Relaxed structures: Re3Ru5

In Re3Ru5, every Ru atom was replaced by Co, Rh, Pd or Ir. Each began in the structure of Re3Ru5, and the atoms and the lattice relaxed within its symmetry.

Re3Co5 (Pmm2), held on the lattice of Re3Ru5, spin-polarized, relaxed in PBEsol (VASP):
{"group": "Pmm2", "cell": {"a": 2.718, "b": 4.307, "c": 9.422}, "sites": [["Co", "1a", 0, 0, 0.1645], ["Co", "1b", 0, 0.5, 0.8465], ["Co", "1c", 0.5, 0, 0.4071], ["Co", "1c", 0.5, 0, 0.9194], ["Co", "1d", 0.5, 0.5, 0.0804], ["Re", "1a", 0, 0, 0.6781], ["Re", "1b", 0, 0.5, 0.3235], ["Re", "1d", 0.5, 0.5, 0.5804]]}
